Relaxed structures: Sn6Ge5Si

In Sn6Ge5Si, every Ge atom was replaced by C or Pb. Each began in the structure of Sn6Ge5Si, and the atoms and the lattice relaxed within its symmetry.

Sn6Ge5Si (Cm), relaxed in r2SCAN+SOC (our DFT code):
{"group": "Cm", "cell": {"a": 22.412, "b": 4.322, "c": 7.495, "beta": 109.42}, "sites": [["Ge", "2a", 0.0081, 0, 0.0025], ["Ge", "2a", 0.1251, 0, 0.1124], ["Ge", "2a", 0.1324, 0.5, 0.6458], ["Ge", "2a", 0.1667, 0, 0.8369], ["Ge", "2a", 0.2898, 0.5, 0.454], ["Si", "2a", 0.2816, 0, 0.952], ["Sn", "2a", 0.0077, 0.5, 0.5114], ["Sn", "2a", 0.1651, 0.5, 0.3297], ["Sn", "2a", 0.326, 0, 0.6685], ["Sn", "2a", 0.3266, 0.5, 0.1514], ["Sn", "2a", 0.4599, 0, 0.8076], ["Sn", "2a", 0.4611, 0.5, 0.2778]]}

Sn6Ge5Si (Cm), relaxed in PW91 (SIESTA):
{"group": "Cm", "cell": {"a": 22.861, "b": 4.402, "c": 7.64, "beta": 109.4}, "sites": [["Ge", "2a", 0.0079, 0, 0.0023], ["Ge", "2a", 0.1253, 0, 0.113], ["Ge", "2a", 0.1323, 0.5, 0.6453], ["Ge", "2a", 0.1671, 0, 0.8367], ["Ge", "2a", 0.2898, 0.5, 0.4541], ["Si", "2a", 0.2821, 0, 0.9522], ["Sn", "2a", 0.0076, 0.5, 0.5116], ["Sn", "2a", 0.1652, 0.5, 0.3302], ["Sn", "2a", 0.3259, 0, 0.6689], ["Sn", "2a", 0.3266, 0.5, 0.151], ["Sn", "2a", 0.4595, 0, 0.8068], ["Sn", "2a", 0.4608, 0.5, 0.2779]]}

Sn6Pb5Si (P1), relaxed in r2SCAN+SOC (our DFT code):
12
Lattice="-0.0024 4.6636 0.0021 2.7167 -0.0049 -7.6571 -9.5441 2.3334 -7.6685" pbc="T T T"
Pb -6.825 2.33 -15.308
Pb -3.848 2.323 -11.354
Pb -5.525 4.653 -10.59
Si -1.27 2.327 -10.486
Sn -1.36 2.33 -7.832
Sn -5.435 4.672 -7.71
Pb -6.746 2.338 -6.653
Sn 1.263 2.327 -6.734
Pb -2.719 4.661 -6.696
Sn 1.233 2.331 -3.888
Sn -2.851 4.664 -3.71
Sn -0.086 4.662 -2.889

Sn6Pb5Si (P1), relaxed in PW91 (SIESTA):
12
Lattice="-0.0025 4.7446 -0.0003 2.7691 -0.0011 -7.8092 -9.7133 2.3782 -7.8167" pbc="T T T"
Pb -6.934 2.379 -15.606
Pb -3.9 2.374 -11.562
Pb -5.637 4.745 -10.813
Si -1.275 2.373 -10.68
Sn -1.38 2.373 -7.987
Sn -5.53 4.752 -7.881
Sn 1.285 2.372 -6.876
Pb -6.853 2.379 -6.768
Pb -2.772 4.745 -6.825
Sn 1.237 2.373 -3.984
Sn -2.898 4.747 -3.777
Sn -0.089 4.744 -2.946
